Relaxed structures from a DFT study of interstitial Cu in LiNbO3 (R3c)

They can include metastable forms and reference structures, such as a clean host or a free molecule. Learned potentials proposed many of the starting structures, and made any amorphous part.

A periodic cell (CuLi16Nb16O48, charge +1), relaxed in r2SCAN:
81
Lattice="-5.1376 -8.8986 0 -10.2753 0 0 -5.1376 -2.9662 -9.2559" pbc="T T T"
Li -12.835 -7.399 -9.251
Li -10.275 -2.986 -9.254
Nb -17.941 -10.371 -8.579
Nb -12.87 -10.353 -8.586
Nb -15.42 -5.958 -8.581
Nb -10.277 -5.93 -8.434
O -9.385 -10.54 -7.75
O -14.533 -10.565 -7.68
O -17.288 -8.839 -7.671
O -12.18 -8.844 -7.674
O -14.423 -7.302 -7.676
O -6.81 -6.13 -7.682
O -14.714 -4.399 -7.747
O -6.744 -2.861 -7.742
O -11.85 -2.836 -7.672
O -9.291 -7.317 -7.627
O -11.973 -6.096 -7.629
O -9.566 -4.387 -7.625
Li -15.41 -8.9 -6.917
Li -10.286 -8.905 -6.949
Li -7.686 -4.458 -6.946
Li -12.858 -4.43 -6.95
Nb -5.151 -2.945 -6.437
Nb -12.874 -7.421 -6.234
Nb -7.686 -7.43 -6.233
Nb -10.267 -2.937 -6.233
O -16.105 -10.313 -5.357
O -10.952 -10.308 -5.448
O -13.848 -8.79 -5.356
O -8.683 -8.784 -5.35
O -11.181 -7.594 -5.355
O -8.377 -5.873 -5.36
O -11.267 -4.326 -5.363
O -6.139 -4.313 -5.435
O -13.754 -3.155 -5.431
O -16.295 -7.597 -5.347
O -13.554 -5.888 -5.345
O -8.605 -3.119 -5.335
Li -17.963 -10.382 -4.66
Li -12.845 -10.357 -4.659
Li -15.433 -5.954 -4.656
Li -10.268 -5.928 -4.647
Nb -10.286 -8.861 -3.959
Nb -12.799 -4.457 -3.964
Nb -7.718 -4.471 -3.952
Nb -15.414 -8.899 -3.905
Cu -5.071 -3.032 -3.885
O -11.944 -9.105 -3.061
O -9.59 -7.357 -3.053
O -11.841 -5.816 -3.056
O -6.695 -5.793 -3.055
O -9.379 -4.632 -3.055
O -12.188 -2.909 -3.058
O -4.179 -1.389 -3.055
O -6.822 -9.086 -3.043
O -14.728 -7.365 -3.03
O -4.232 -4.626 -3.022
O -6.96 -2.922 -3.046
O -9.281 -1.374 -3.042
Li -12.845 -7.426 -2.332
Li -7.694 -7.419 -2.332
Li -10.28 -2.959 -2.325
Li -5.191 -2.96 -1.762
Nb -10.278 -5.928 -1.627
Nb -5.132 -5.932 -1.595
Nb -7.715 -1.485 -1.609
Nb -2.586 -1.48 -1.609
O -13.518 -8.842 -0.751
O -8.418 -8.834 -0.76
O -6.144 -7.296 -0.751
O -8.706 -2.869 -0.766
O -11.266 -7.303 -0.749
O -13.723 -6.101 -0.743
O -8.601 -6.102 -0.742
O -10.972 -4.396 -0.749
O -5.806 -4.402 -0.667
O -3.589 -2.824 -0.682
O -11.188 -1.676 -0.746
O -6.059 -1.681 -0.663
Li -15.417 -8.903 -0.131
Li -2.59 -4.436 0

A periodic cell (CuLi16Nb16O48, charge +3, atomic moments summing to 1.8 μB), relaxed in r2SCAN:
81
Lattice="-5.1376 -8.8986 0 -10.2753 0 0 -5.1376 -2.9662 -9.2559" pbc="T T T"
Li -12.815 -7.369 -9.252
Nb -17.9 -10.355 -8.607
Nb -12.897 -10.325 -8.611
Nb -15.428 -6.011 -8.602
Nb -10.275 -5.934 -8.444
O -14.539 -10.578 -7.678
O -9.405 -10.49 -7.732
O -17.289 -8.823 -7.671
O -14.411 -7.314 -7.672
O -6.774 -6.1 -7.652
O -14.654 -4.418 -7.719
O -6.772 -2.905 -7.723
O -12.166 -8.896 -7.637
O -9.263 -7.29 -7.611
O -11.965 -6.145 -7.62
O -9.614 -4.38 -7.608
O -11.895 -2.817 -7.645
Li -12.786 -4.481 -6.972
Li -7.764 -4.486 -6.967
Li -15.408 -8.905 -6.908
Li -10.271 -8.844 -6.935
Nb -5.139 -2.962 -6.685
Nb -7.669 -7.452 -6.229
Nb -12.896 -7.43 -6.225
Nb -10.263 -2.913 -6.228
O -16.114 -10.301 -5.354
O -13.855 -8.805 -5.353
O -11.169 -7.66 -5.355
O -8.33 -5.837 -5.365
O -11.33 -4.3 -5.364
O -10.909 -10.446 -5.309
O -8.687 -8.769 -5.328
O -16.287 -7.592 -5.341
O -13.533 -5.909 -5.312
O -6.049 -4.228 -5.302
O -13.864 -3.133 -5.307
O -8.624 -3.13 -5.314
Li -10.285 -5.932 -4.741
Li -17.974 -10.369 -4.641
Li -12.858 -10.377 -4.644
Li -15.409 -5.937 -4.647
Cu -5.14 -2.97 -4.064
Nb -12.765 -4.459 -3.952
Nb -15.413 -8.898 -3.906
Nb -10.296 -8.825 -3.941
Nb -7.757 -4.512 -3.945
O -4.307 -4.486 -3.079
O -6.866 -2.934 -3.075
O -4.247 -1.489 -3.076
O -11.935 -9.082 -3.037
O -6.829 -9.119 -3.049
O -9.566 -7.356 -3.024
O -14.754 -7.336 -3.038
O -11.858 -5.832 -3.029
O -6.735 -5.8 -3.025
O -9.406 -4.615 -3.035
O -12.17 -2.932 -3.022
O -9.254 -1.359 -3.04
Li -7.675 -7.455 -2.344
Li -12.887 -7.43 -2.342
Li -10.259 -2.926 -2.33
Li -5.15 -2.963 -1.809
Nb -10.277 -5.93 -1.631
Nb -5.151 -5.917 -1.603
Nb -7.693 -1.477 -1.601
Nb -2.572 -1.5 -1.598
O -8.406 -8.839 -0.776
O -13.733 -6.099 -0.767
O -8.7 -2.862 -0.777
O -13.505 -8.836 -0.738
O -11.252 -7.302 -0.722
O -6.146 -7.277 -0.736
O -8.611 -6.089 -0.708
O -10.976 -4.402 -0.723
O -5.8 -4.394 -0.666
O -3.576 -2.824 -0.663
O -11.179 -1.678 -0.727
O -6.05 -1.684 -0.662
Li -15.409 -8.891 -0.363
Li -2.612 -4.435 -0.005
Li -5.116 -0.044 -0.003

A periodic cell (CuLi16Nb16O48, atomic moments summing to 0.9 μB), relaxed in r2SCAN:
81
Lattice="-5.1376 -8.8986 0 -10.2753 0 0 -5.1376 -2.9662 -9.2559" pbc="T T T"
Nb -17.929 -10.411 -8.631
Nb -12.866 -10.348 -8.585
Nb -15.414 -5.997 -8.625
Nb -10.273 -5.924 -8.433
O -14.531 -10.563 -7.677
O -9.399 -10.523 -7.74
O -12.171 -8.845 -7.668
O -14.419 -7.322 -7.676
O -6.817 -6.119 -7.669
O -14.743 -4.419 -7.71
O -11.84 -2.855 -7.676
O -6.747 -2.857 -7.742
O -17.326 -8.859 -7.631
O -9.305 -7.314 -7.623
O -11.973 -6.099 -7.631
O -9.554 -4.39 -7.617
Li -12.866 -4.44 -6.968
Li -15.424 -8.91 -6.937
Li -10.279 -8.911 -6.941
Li -7.666 -4.459 -6.945
Nb -5.106 -2.937 -6.483
Nb -7.648 -7.433 -6.282
Nb -12.883 -7.423 -6.231
Nb -10.274 -2.938 -6.233
O -16.113 -10.314 -5.355
O -10.965 -10.305 -5.423
O -13.846 -8.799 -5.35
O -11.196 -7.586 -5.352
O -11.266 -4.333 -5.361
O -6.155 -4.274 -5.403
O -13.731 -3.146 -5.436
O -8.693 -8.739 -5.307
O -16.278 -7.595 -5.343
O -13.561 -5.886 -5.35
O -8.389 -5.876 -5.346
O -8.619 -3.108 -5.332
Li -17.973 -10.361 -4.667
Li -5.154 -5.934 -4.662
Li -12.833 -10.375 -4.646
Li -10.262 -5.944 -4.648
Nb -10.279 -8.898 -4
Nb -7.708 -4.511 -4.005
Nb -12.8 -4.448 -3.968
Nb -15.413 -8.894 -3.903
Cu -5.095 -3.034 -3.902
O -11.854 -5.809 -3.059
O -12.183 -2.911 -3.05
O -11.955 -9.088 -3.043
O -6.823 -9.085 -3.041
O -14.72 -7.37 -3.023
O -9.625 -7.376 -3.02
O -6.692 -5.808 -3.048
O -9.384 -4.612 -3.045
O -4.24 -4.63 -3.036
O -6.985 -2.927 -3.011
O -9.294 -1.373 -3.04
O -4.174 -1.407 -3.045
Li -12.831 -7.423 -2.324
Li -7.707 -7.425 -2.341
Li -10.271 -2.964 -2.319
Li -5.189 -2.953 -1.77
Nb -10.234 -5.92 -1.682
Nb -7.679 -1.488 -1.652
Nb -5.14 -5.93 -1.599
Nb -2.592 -1.48 -1.608
O -8.422 -8.834 -0.756
O -13.521 -8.843 -0.741
O -11.262 -7.25 -0.707
O -6.138 -7.301 -0.746
O -13.731 -6.095 -0.749
O -8.578 -6.099 -0.743
O -10.984 -4.392 -0.739
O -5.806 -4.398 -0.668
O -8.711 -2.832 -0.734
O -3.585 -2.831 -0.678
O -11.195 -1.669 -0.746
O -6.045 -1.675 -0.658
Li -15.407 -8.913 -0.125
Li -10.28 -8.895 -0.01
Li -7.696 -4.425 -0.006
Li -2.576 -4.449 -0.008

A periodic cell (CuLi16Nb16O48, charge +2, atomic moments summing to 1 μB), relaxed in r2SCAN:
81
Lattice="-5.1376 -8.8986 0 -10.2753 0 0 -5.1376 -2.9662 -9.2559" pbc="T T T"
Li -12.83 -7.39 -9.254
Li -7.733 -7.396 -9.254
Nb -17.896 -10.367 -8.593
Nb -12.895 -10.333 -8.618
Nb -15.41 -5.944 -8.568
Nb -10.276 -5.933 -8.443
O -9.379 -10.519 -7.759
O -14.537 -10.58 -7.685
O -12.192 -8.861 -7.674
O -17.274 -8.835 -7.663
O -14.419 -7.295 -7.673
O -6.789 -6.108 -7.657
O -14.702 -4.38 -7.727
O -6.772 -2.892 -7.735
O -11.875 -2.841 -7.653
O -9.27 -7.302 -7.618
O -11.97 -6.117 -7.632
O -9.587 -4.386 -7.618
Li -10.289 -8.862 -6.963
Li -15.395 -8.901 -6.914
Li -12.847 -4.459 -6.945
Li -7.728 -4.471 -6.945
Nb -5.192 -2.862 -6.556
Nb -12.885 -7.42 -6.233
Nb -7.663 -7.444 -6.237
Nb -10.265 -2.934 -6.227
O -10.967 -10.264 -5.499
O -16.11 -10.311 -5.362
O -13.855 -8.789 -5.357
O -11.177 -7.583 -5.351
O -8.334 -5.845 -5.358
O -11.313 -4.309 -5.368
O -8.677 -8.771 -5.337
O -16.288 -7.593 -5.334
O -13.548 -5.884 -5.344
O -6.065 -4.217 -5.304
O -13.877 -3.124 -5.295
O -8.613 -3.132 -5.321
Li -12.852 -10.36 -4.668
Li -10.272 -5.918 -4.688
Li -17.976 -10.381 -4.643
Li -15.411 -5.943 -4.633
Nb -10.294 -8.826 -3.969
Cu -5.131 -3.002 -3.995
Nb -15.414 -8.916 -3.905
Nb -12.794 -4.472 -3.947
Nb -7.738 -4.508 -3.943
O -11.94 -9.1 -3.07
O -6.839 -9.121 -3.063
O -6.863 -2.933 -3.068
O -4.253 -1.47 -3.091
O -9.256 -1.386 -3.053
O -14.744 -7.383 -3.018
O -9.577 -7.361 -3.048
O -11.833 -5.835 -3.044
O -6.717 -5.803 -3.026
O -9.39 -4.613 -3.038
O -4.227 -4.645 -3.009
O -12.183 -2.93 -3.037
Li -7.68 -7.451 -2.336
Li -12.862 -7.436 -2.337
Li -10.278 -2.942 -2.314
Li -5.16 -2.983 -1.794
Nb -10.291 -5.913 -1.621
Nb -5.127 -5.939 -1.586
Nb -7.695 -1.484 -1.614
Nb -2.583 -1.498 -1.614
O -13.492 -8.846 -0.751
O -8.421 -8.842 -0.786
O -8.701 -2.858 -0.77
O -11.247 -7.315 -0.735
O -6.143 -7.312 -0.737
O -13.716 -6.116 -0.739
O -8.602 -6.099 -0.737
O -10.971 -4.402 -0.725
O -5.798 -4.416 -0.658
O -3.583 -2.831 -0.679
O -11.189 -1.681 -0.745
O -6.047 -1.692 -0.669
Li -15.402 -8.911 -0.209
Li -5.124 -0.045 -0.006

A periodic cell (CuLi16Nb16O48, charge +5), relaxed in r2SCAN:
81
Lattice="-5.1376 -8.8986 0 -10.2753 0 0 -5.1376 -2.9662 -9.2559" pbc="T T T"
Nb -17.886 -10.339 -8.617
Nb -12.926 -10.317 -8.616
Nb -15.427 -6.04 -8.619
Nb -10.273 -5.931 -8.448
O -14.562 -10.577 -7.675
O -9.422 -10.447 -7.709
O -17.281 -8.801 -7.676
O -14.398 -7.327 -7.671
O -14.618 -4.42 -7.702
O -6.797 -2.936 -7.706
O -12.169 -8.934 -7.618
O -9.231 -7.258 -7.602
O -11.951 -6.185 -7.61
O -6.735 -6.076 -7.627
O -9.656 -4.363 -7.601
O -11.936 -2.793 -7.613
Li -10.266 -8.77 -6.999
Li -12.737 -4.52 -7.006
Li -7.82 -4.508 -7.005
Li -15.411 -8.903 -6.895
Nb -5.138 -2.962 -6.807
Nb -7.648 -7.481 -6.237
Nb -12.929 -7.436 -6.23
Nb -10.253 -2.884 -6.227
O -11.168 -7.712 -5.368
O -8.284 -5.811 -5.373
O -11.373 -4.28 -5.373
O -16.12 -10.291 -5.343
O -13.862 -8.813 -5.344
O -8.688 -8.758 -5.313
O -16.275 -7.596 -5.334
O -13.521 -5.908 -5.3
O -8.629 -3.14 -5.304
O -10.921 -10.525 -5.233
O -5.976 -4.194 -5.236
O -13.925 -3.083 -5.237
Li -10.279 -5.931 -4.814
Li -7.689 -10.343 -4.621
Li -15.39 -5.965 -4.616
Li -7.75 -1.487 -4.619
Cu -5.139 -2.969 -4.102
Nb -15.412 -8.9 -3.9
Nb -10.315 -8.777 -3.95
Nb -12.717 -4.472 -3.949
Nb -7.794 -4.548 -3.948
O -4.341 -4.402 -3.122
O -6.776 -2.946 -3.119
O -4.304 -1.559 -3.118
O -11.928 -9.067 -3.018
O -6.836 -9.144 -3.047
O -14.775 -7.316 -3.038
O -9.561 -7.345 -3.017
O -11.859 -5.847 -3.013
O -6.747 -5.797 -3.007
O -9.416 -4.607 -3.022
O -12.16 -2.945 -3.005
O -9.226 -1.352 -3.039
Li -7.671 -7.484 -2.35
Li -12.917 -7.415 -2.347
Li -10.238 -2.909 -2.342
Li -5.142 -2.965 -1.806
Nb -10.278 -5.935 -1.622
Nb -5.19 -5.932 -1.584
Nb -2.545 -1.523 -1.583
Nb -7.683 -1.441 -1.586
O -8.404 -8.852 -0.79
O -13.747 -6.101 -0.783
O -8.682 -2.849 -0.785
O -13.51 -8.825 -0.718
O -11.244 -7.306 -0.701
O -6.153 -7.292 -0.716
O -8.609 -6.088 -0.698
O -10.976 -4.408 -0.709
O -5.798 -4.396 -0.657
O -3.576 -2.826 -0.661
O -11.163 -1.681 -0.716
O -6.045 -1.683 -0.657
Li -15.413 -8.897 -0.496
Li -7.666 -4.388 -0.005
Li -2.638 -4.442 -0.012
Li -5.104 -0.064 -0.007

A periodic cell (CuLi16Nb16O48, charge +4, atomic moments summing to 0.9 μB), relaxed in r2SCAN:
81
Lattice="-5.1376 -8.8986 0 -10.2753 0 0 -5.1376 -2.9662 -9.2559" pbc="T T T"
Nb -17.919 -10.351 -8.601
Nb -12.92 -10.311 -8.61
Nb -15.437 -6.036 -8.626
Nb -10.266 -5.927 -8.446
O -14.557 -10.566 -7.67
O -9.417 -10.473 -7.686
O -17.292 -8.812 -7.679
O -14.397 -7.31 -7.674
O -14.619 -4.424 -7.721
O -6.794 -2.913 -7.715
O -12.161 -8.91 -7.631
O -9.244 -7.276 -7.612
O -11.946 -6.165 -7.608
O -6.749 -6.085 -7.632
O -9.631 -4.366 -7.6
O -11.918 -2.804 -7.628
Li -10.27 -8.798 -6.986
Li -12.747 -4.508 -6.999
Li -7.787 -4.502 -6.971
Li -15.414 -8.89 -6.904
Nb -5.155 -3.008 -6.757
Nb -7.664 -7.474 -6.235
Nb -12.902 -7.437 -6.224
Nb -10.26 -2.887 -6.228
O -13.856 -8.814 -5.354
O -11.166 -7.714 -5.361
O -8.337 -5.841 -5.366
O -11.36 -4.286 -5.371
O -16.125 -10.296 -5.339
O -8.684 -8.77 -5.316
O -16.282 -7.599 -5.344
O -13.52 -5.911 -5.303
O -6.063 -4.265 -5.343
O -8.636 -3.132 -5.304
O -10.906 -10.537 -5.214
O -13.924 -3.114 -5.246
Li -10.287 -5.945 -4.787
Li -15.405 -5.955 -4.657
Li -7.701 -10.353 -4.62
Li -7.732 -1.49 -4.622
Cu -5.144 -2.986 -4.087
Nb -12.734 -4.457 -3.953
Nb -7.782 -4.544 -3.961
Nb -15.402 -8.892 -3.905
Nb -10.284 -8.816 -3.917
O -4.348 -4.41 -3.121
O -6.797 -2.952 -3.114
O -11.923 -9.071 -3.017
O -6.805 -9.116 -3.027
O -14.759 -7.313 -3.044
O -9.562 -7.334 -3.02
O -11.867 -5.835 -3.015
O -6.741 -5.804 -3.023
O -9.407 -4.603 -3.029
O -12.164 -2.937 -3.011
O -4.223 -1.462 -3.049
O -9.228 -1.35 -3.041
Li -7.674 -7.466 -2.344
Li -12.902 -7.417 -2.342
Li -10.245 -2.91 -2.344
Li -5.126 -2.945 -1.811
Nb -10.282 -5.939 -1.627
Nb -5.182 -5.92 -1.596
Nb -7.683 -1.461 -1.595
Nb -2.568 -1.498 -1.59
O -8.398 -8.832 -0.765
O -13.749 -6.102 -0.778
O -8.681 -2.859 -0.79
O -13.508 -8.836 -0.723
O -11.253 -7.294 -0.703
O -6.147 -7.276 -0.722
O -8.61 -6.083 -0.703
O -10.979 -4.404 -0.718
O -5.797 -4.387 -0.665
O -3.567 -2.823 -0.656
O -11.165 -1.681 -0.723
O -6.042 -1.681 -0.657
Li -15.417 -8.9 -0.488
Li -2.635 -4.45 -0.01
Li -7.669 -4.389 -0.001
Li -5.114 -0.048 -0.004

A periodic cell (CuLi16Nb16O48, charge +2, atomic moments summing to 1 μB), relaxed in r2SCAN:
81
Lattice="-5.1376 -8.8986 0 -10.2753 0 0 -5.1376 -2.9662 -9.2559" pbc="T T T"
Cu -17.938 -7.444 -9.221
Nb -17.964 -10.431 -8.604
Nb -12.809 -10.356 -8.552
Li -10.238 -8.884 -8.58
Nb -15.335 -5.885 -8.536
Nb -10.287 -5.887 -8.548
O -17.316 -8.736 -7.817
O -14.49 -10.537 -7.687
O -9.381 -10.44 -7.687
O -12.026 -8.828 -7.675
O -14.37 -7.277 -7.68
O -11.933 -6.082 -7.672
O -6.785 -6.095 -7.696
O -9.558 -4.37 -7.686
O -14.679 -4.349 -7.669
O -11.835 -2.81 -7.662
O -6.666 -2.811 -7.681
O -9.378 -7.343 -7.629
Li -15.396 -8.854 -6.995
Li -7.65 -4.426 -6.988
Li -12.814 -4.432 -6.901
Li -10.262 -8.852 -6.501
Nb -10.236 -2.934 -6.254
Nb -12.806 -7.404 -6.228
Nb -7.698 -7.396 -6.221
Nb -5.104 -2.925 -6.234
O -16.073 -10.3 -5.378
O -13.806 -8.778 -5.385
O -16.291 -7.595 -5.384
O -13.478 -5.858 -5.374
O -8.377 -5.846 -5.392
O -11.232 -4.301 -5.377
O -6.103 -4.294 -5.384
O -13.696 -3.116 -5.383
O -8.56 -3.108 -5.364
O -10.903 -10.298 -5.304
O -8.663 -8.761 -5.311
O -11.152 -7.596 -5.299
Li -15.38 -5.909 -4.794
Li -17.947 -10.369 -4.628
Li -12.792 -10.334 -4.643
Li -10.256 -5.924 -4.631
Nb -15.374 -8.912 -3.954
Nb -12.776 -4.413 -3.95
Nb -7.705 -4.389 -3.972
Nb -10.23 -8.891 -3.835
O -14.674 -7.344 -3.098
O -6.719 -5.818 -3.108
O -9.349 -4.611 -3.065
O -4.223 -4.577 -3.106
O -12.116 -2.883 -3.052
O -11.921 -9.053 -3.003
O -6.757 -9.078 -3.03
O -9.535 -7.336 -3.015
O -11.817 -5.775 -3.046
O -6.996 -2.898 -3.032
O -4.112 -1.361 -2.975
O -9.237 -1.344 -3.045
Li -12.802 -7.379 -2.356
Li -7.671 -7.414 -2.306
Li -10.238 -2.961 -2.301
Li -5.098 -2.957 -2.311
Nb -5.16 -5.894 -1.842
Nb -10.221 -5.915 -1.624
Nb -7.672 -1.482 -1.624
Nb -2.495 -1.463 -1.609
O -10.882 -4.345 -0.758
O -13.505 -8.815 -0.729
O -8.32 -8.832 -0.721
O -11.257 -7.249 -0.737
O -6.071 -7.197 -0.723
O -13.79 -6.059 -0.727
O -8.565 -6.09 -0.714
O -5.742 -4.414 -0.727
O -3.437 -2.921 -0.701
O -8.657 -2.824 -0.723
O -5.981 -1.67 -0.741
O -11.11 -1.643 -0.724
Li -10.213 -8.865 -0.031
Li -5.147 -8.862 -0.038
Li -7.678 -4.433 -0.013

A periodic cell (CuLi16Nb16O48, charge +1), relaxed in r2SCAN:
81
Lattice="-5.1376 -8.8986 0 -10.2753 0 0 -5.1376 -2.9662 -9.2559" pbc="T T T"
Li -15.415 -11.85 -9.229
Li -12.82 -7.415 -9.226
Li -7.697 -7.42 -9.225
Li -15.4 -2.98 -9.237
Nb -12.823 -10.372 -8.75
Nb -17.97 -10.349 -8.516
Nb -15.431 -5.952 -8.519
Nb -10.233 -5.948 -8.517
O -14.431 -10.603 -7.652
O -12.207 -8.902 -7.655
O -11.942 -6.157 -7.659
O -6.836 -6.115 -7.652
O -14.746 -4.384 -7.66
O -11.82 -2.829 -7.657
O -6.727 -2.779 -7.651
O -9.361 -10.54 -7.641
O -17.271 -8.821 -7.644
O -14.453 -7.304 -7.624
O -9.276 -7.331 -7.641
O -9.567 -4.43 -7.616
Li -12.831 -4.453 -6.956
Li -15.394 -8.928 -6.941
Li -10.278 -8.916 -6.925
Li -7.681 -4.446 -6.947
Li -12.831 -10.488 -6.271
Nb -12.834 -7.391 -6.248
Nb -7.708 -7.41 -6.202
Nb -10.29 -2.97 -6.24
Nb -5.113 -2.978 -6.241
O -11.007 -10.322 -5.389
O -13.795 -8.851 -5.391
O -11.262 -4.343 -5.351
O -8.57 -3.056 -5.363
O -16.078 -10.325 -5.336
O -8.694 -8.778 -5.332
O -16.307 -7.593 -5.318
O -11.185 -7.613 -5.323
O -13.535 -5.88 -5.345
O -8.38 -5.851 -5.34
O -6.133 -4.31 -5.34
O -13.722 -3.145 -5.342
Li -7.708 -10.37 -4.615
Li -10.256 -5.938 -4.623
Li -5.14 -5.932 -4.622
Cu -12.942 -10.186 -4.1
Nb -15.437 -8.898 -3.899
Nb -10.261 -8.888 -3.906
Nb -12.831 -4.446 -3.934
Nb -7.69 -4.435 -3.904
O -14.7 -7.372 -3.055
O -9.573 -7.342 -3.05
O -9.381 -4.602 -3.056
O -4.162 -1.389 -3.052
O -6.841 -9.085 -3.045
O -11.843 -5.808 -3.033
O -6.701 -5.798 -3.039
O -4.235 -4.643 -3.038
O -12.163 -2.914 -3.03
O -11.88 -9.002 -2.879
O -7.012 -2.921 -2.947
O -9.392 -1.355 -2.86
Li -7.697 -7.408 -2.431
Li -10.296 -2.995 -2.265
Li -5.125 -2.965 -2.278
Li -12.844 -7.396 -2.245
Nb -10.296 -5.919 -1.628
Nb -5.103 -5.91 -1.625
Nb -2.571 -1.511 -1.615
Nb -7.706 -1.496 -1.468
O -8.436 -8.856 -0.766
O -6.102 -7.335 -0.785
O -8.582 -6.078 -0.767
O -13.527 -8.837 -0.651
O -11.249 -7.266 -0.702
O -13.719 -6.118 -0.718
O -10.948 -4.375 -0.727
O -5.807 -4.42 -0.706
O -3.573 -2.868 -0.72
O -11.202 -1.67 -0.694
O -8.679 -2.872 -0.634
O -6.019 -1.665 -0.638

A periodic cell (CuLi16Nb16O48, atomic moments summing to 0.9 μB), relaxed in r2SCAN:
81
Lattice="-5.1376 -8.8986 0 -10.2753 0 0 -5.1376 -2.9662 -9.2559" pbc="T T T"
Li -15.417 -11.826 -9.225
Li -12.864 -7.391 -9.238
Nb -15.397 -5.991 -8.763
Nb -17.949 -10.401 -8.588
Nb -12.872 -10.373 -8.53
Nb -10.29 -5.884 -8.53
O -14.547 -10.556 -7.654
O -9.398 -10.507 -7.653
O -14.401 -7.312 -7.745
O -11.964 -6.08 -7.65
O -6.826 -6.078 -7.707
O -14.768 -4.382 -7.71
O -17.321 -8.844 -7.604
O -12.169 -8.834 -7.649
O -9.301 -7.254 -7.646
O -9.6 -4.363 -7.641
O -11.862 -2.852 -7.648
O -6.766 -2.842 -7.641
Li -15.426 -8.896 -6.958
Li -12.87 -4.434 -6.99
Li -7.752 -4.434 -6.973
Li -10.266 -8.871 -6.943
Nb -7.704 -7.402 -6.289
Nb -5.094 -2.883 -6.328
Nb -12.855 -7.425 -6.248
Cu -15.562 -5.695 -6.213
Nb -10.304 -2.951 -6.204
O -10.982 -10.278 -5.357
O -13.859 -8.764 -5.351
O -13.63 -5.878 -5.367
O -13.752 -3.148 -5.354
O -16.131 -10.297 -5.344
O -8.715 -8.711 -5.321
O -11.2 -7.552 -5.346
O -16.271 -7.509 -5.338
O -8.378 -5.848 -5.339
O -11.293 -4.335 -5.344
O -6.156 -4.212 -5.266
O -8.648 -3.116 -5.311
Li -10.263 -5.914 -4.656
Li -12.845 -10.375 -4.634
Li -7.724 -10.364 -4.624
Li -5.101 -6.023 -4.089
Nb -10.282 -8.924 -3.976
Nb -15.429 -8.891 -3.907
Nb -7.692 -4.463 -3.934
Nb -12.863 -4.441 -3.919
O -6.845 -9.06 -3.055
O -11.888 -5.817 -3.055
O -11.979 -9.04 -3.038
O -14.754 -7.377 -2.951
O -9.625 -7.373 -3.003
O -6.707 -5.803 -2.973
O -4.249 -4.658 -2.986
O -9.405 -4.615 -3.036
O -12.19 -2.905 -3.048
O -7.045 -2.898 -3.001
O -4.159 -1.372 -3.049
O -9.306 -1.344 -3.041
Li -10.284 -2.959 -2.414
Li -12.855 -7.403 -2.294
Li -7.712 -7.409 -2.306
Li -5.152 -2.984 -2.329
Nb -10.236 -5.951 -1.688
Nb -7.654 -1.436 -1.662
Nb -2.613 -1.465 -1.616
Nb -5.162 -5.918 -1.486
O -11.006 -4.388 -0.772
O -11.187 -1.636 -0.785
O -13.533 -8.82 -0.707
O -8.412 -8.831 -0.714
O -6.137 -7.316 -0.671
O -11.289 -7.236 -0.683
O -13.75 -6.063 -0.67
O -8.603 -6.114 -0.719
O -5.861 -4.369 -0.672
O -8.691 -2.805 -0.747
O -3.582 -2.832 -0.721
O -6.02 -1.629 -0.707
Li -2.571 -4.43 -0.006
Li -10.264 -0.035 -0.028

A periodic cell (CuLi16Nb16O48, charge +1), relaxed in r2SCAN:
81
Lattice="-5.1376 -8.8986 0 -10.2753 0 0 -5.1376 -2.9662 -9.2559" pbc="T T T"
Li -15.422 -11.858 -9.252
Li -10.29 -11.855 -9.233
Li -12.883 -7.396 -9.226
Li -7.727 -7.374 -9.238
Nb -17.93 -10.356 -8.793
Nb -12.883 -10.363 -8.554
Nb -10.334 -5.889 -8.551
Nb -15.421 -5.921 -8.523
O -9.309 -10.625 -7.675
O -17.388 -8.886 -7.654
O -12.223 -8.778 -7.69
O -14.448 -7.29 -7.652
O -9.32 -7.264 -7.663
O -11.992 -6.092 -7.654
O -6.842 -6.14 -7.666
O -9.638 -4.355 -7.661
O -11.89 -2.756 -7.656
O -6.724 -2.817 -7.658
O -14.537 -10.527 -7.645
Cu -10.299 -8.965 -7.577
O -14.749 -4.403 -7.634
Li -7.726 -4.447 -6.963
Li -15.443 -8.869 -6.944
Li -12.865 -4.418 -6.948
Li -18.016 -10.38 -6.271
Nb -12.871 -7.384 -6.204
Nb -7.744 -7.397 -6.225
Nb -10.298 -2.948 -6.237
Nb -5.183 -2.928 -6.234
O -16.228 -10.316 -5.363
O -13.878 -8.767 -5.359
O -16.342 -7.58 -5.355
O -8.434 -5.863 -5.361
O -13.562 -5.833 -5.352
O -11.3 -4.3 -5.358
O -6.157 -4.326 -5.362
O -13.731 -3.031 -5.356
O -11.003 -10.349 -5.287
O -8.623 -8.853 -5.309
O -11.218 -7.559 -5.294
O -8.63 -3.114 -5.343
Li -5.157 -5.918 -4.664
Li -12.884 -10.342 -4.61
Li -10.315 -5.906 -4.628
Li -2.601 -1.444 -4.182
Nb -7.709 -4.422 -3.953
Nb -15.445 -8.878 -3.928
Nb -10.289 -8.878 -3.937
Nb -12.874 -4.408 -3.924
O -14.765 -7.34 -3.061
O -9.602 -7.335 -3.064
O -9.406 -4.608 -3.055
O -4.285 -4.593 -3.071
O -9.308 -1.355 -3.067
O -11.959 -9.081 -3.039
O -6.818 -9.076 -2.984
O -11.881 -5.767 -3.049
O -6.749 -5.799 -3.047
O -12.201 -2.883 -2.991
O -7.046 -2.906 -3.032
O -4.158 -1.317 -2.976
Li -12.863 -7.397 -2.478
Li -7.735 -7.417 -2.315
Li -10.31 -2.927 -2.297
Li -5.146 -2.931 -2.309
Nb -10.253 -5.861 -1.66
Nb -5.197 -5.896 -1.647
Nb -7.74 -1.49 -1.633
Nb -2.594 -1.469 -1.524
O -13.59 -8.833 -0.78
O -11.251 -7.311 -0.793
O -13.75 -6.064 -0.79
O -8.422 -8.811 -0.685
O -6.145 -7.266 -0.73
O -8.62 -6.095 -0.732
O -10.979 -4.393 -0.721
O -5.853 -4.362 -0.739
O -8.737 -2.836 -0.733
O -3.59 -2.836 -0.685
O -11.187 -1.643 -0.679
O -6.078 -1.64 -0.709
